Relaxed structures: CaZn3In

Biaxial strain was applied to CaZn3In in the (100) plane. Positive strain is tensile. Indices refer to the conventional cell of the ordered crystal (Fmm2). On the tetragonal axes of the simpler crystal in which Ca and Zn aren't told apart, (100) is of the type {110}. The atoms and the rest of the lattice relaxed, so that the only stress is the imposed one.

CaZn3In (I4mm), relaxed in r2SCAN (VASP):
{"group": "I4mm", "cell": {"a": 4.287, "c": 11.253}, "sites": [["Ca", "2a", 0, 0, 0.987], ["In", "2a", 0, 0, 0.6135], ["Zn", "2a", 0, 0, 0.3784], ["Zn", "4b", 0, 0.5, 0.2613]]}

CaZn3In (I4mm), relaxed in PBEsol (VASP):
{"group": "I4mm", "cell": {"a": 4.226, "c": 11.3}, "sites": [["Ca", "2a", 0, 0, 0.0145], ["In", "2a", 0, 0, 0.3876], ["Zn", "2a", 0, 0, 0.6197], ["Zn", "4b", 0, 0.5, 0.2384]]}

CaZn3In (I4mm), -2% biaxial strain in the (100) plane, relaxed in r2SCAN (VASP):
{"group": "Fmm2", "cell": {"a": 5.941, "b": 6.209, "c": 11.029}, "sites": [["Ca", "4a", 0, 0, 0.989], ["In", "4a", 0, 0, 0.6138], ["Zn", "4a", 0, 0, 0.3768], ["Zn", "8b", 0.25, 0.25, 0.261]]}

CaZn3In (I4mm), -2% biaxial strain in the (100) plane, relaxed in PBEsol (VASP):
{"group": "Fmm2", "cell": {"a": 5.856, "b": 6.115, "c": 11.077}, "sites": [["Ca", "4a", 0, 0, 0.0124], ["In", "4a", 0, 0, 0.3873], ["Zn", "4a", 0, 0, 0.6213], ["Zn", "8b", 0.25, 0.25, 0.2387]]}

CaZn3In (I4mm), -1% biaxial strain in the (100) plane, relaxed in r2SCAN (VASP):
{"group": "Fmm2", "cell": {"a": 6.002, "b": 6.133, "c": 11.142}, "sites": [["Ca", "4a", 0, 0, 0.012], ["In", "4a", 0, 0, 0.3864], ["Zn", "4a", 0, 0, 0.6225], ["Zn", "8b", 0.25, 0.25, 0.2388]]}

CaZn3In (I4mm), -1% biaxial strain in the (100) plane, relaxed in PBEsol (VASP):
{"group": "Fmm2", "cell": {"a": 5.916, "b": 6.043, "c": 11.19}, "sites": [["Ca", "4a", 0, 0, 0.9866], ["In", "4a", 0, 0, 0.6125], ["Zn", "4a", 0, 0, 0.3795], ["Zn", "8b", 0.25, 0.25, 0.2614]]}

CaZn3In (I4mm), +1% biaxial strain in the (100) plane, relaxed in r2SCAN (VASP):
{"group": "Fmm2", "cell": {"a": 5.996, "b": 6.123, "c": 11.367}, "sites": [["Ca", "4a", 0, 0, 0.014], ["In", "4a", 0, 0, 0.3866], ["Zn", "4a", 0, 0, 0.6211], ["Zn", "8b", 0.25, 0.25, 0.2384]]}

CaZn3In (I4mm), +1% biaxial strain in the (100) plane, relaxed in PBEsol (VASP):
{"group": "Fmm2", "cell": {"a": 5.904, "b": 6.035, "c": 11.416}, "sites": [["Ca", "4a", 0, 0, 0.0154], ["In", "4a", 0, 0, 0.3877], ["Zn", "4a", 0, 0, 0.619], ["Zn", "8b", 0.25, 0.25, 0.2382]]}

CaZn3In (I4mm), +2% biaxial strain in the (100) plane, relaxed in r2SCAN (VASP):
{"group": "Fmm2", "cell": {"a": 5.933, "b": 6.184, "c": 11.48}, "sites": [["Ca", "4a", 0, 0, 0.015], ["In", "4a", 0, 0, 0.3866], ["Zn", "4a", 0, 0, 0.6204], ["Zn", "8b", 0.25, 0.25, 0.2383]]}

CaZn3In (I4mm), +2% biaxial strain in the (100) plane, relaxed in PBEsol (VASP):
{"group": "Fmm2", "cell": {"a": 5.841, "b": 6.095, "c": 11.529}, "sites": [["Ca", "4a", 0, 0, 0.0163], ["In", "4a", 0, 0, 0.3878], ["Zn", "4a", 0, 0, 0.6183], ["Zn", "8b", 0.25, 0.25, 0.238]]}

CaZn3In (I4mm), +2% biaxial strain in the (100) plane, other dimensions held, relaxed in r2SCAN (VASP):
{"group": "Fmm2", "cell": {"a": 6.062, "b": 6.184, "c": 11.48}, "sites": [["Ca", "4a", 0, 0, 0.0147], ["In", "4a", 0, 0, 0.3861], ["Zn", "4a", 0, 0, 0.6213], ["Zn", "8b", 0.25, 0.25, 0.2382]]}

CaZn3In (I4mm), +2% biaxial strain in the (100) plane, other dimensions held, relaxed in PBEsol (VASP):
{"group": "Fmm2", "cell": {"a": 5.975, "b": 6.095, "c": 11.529}, "sites": [["Ca", "4a", 0, 0, 0.0162], ["In", "4a", 0, 0, 0.3872], ["Zn", "4a", 0, 0, 0.6193], ["Zn", "8b", 0.25, 0.25, 0.2379]]}
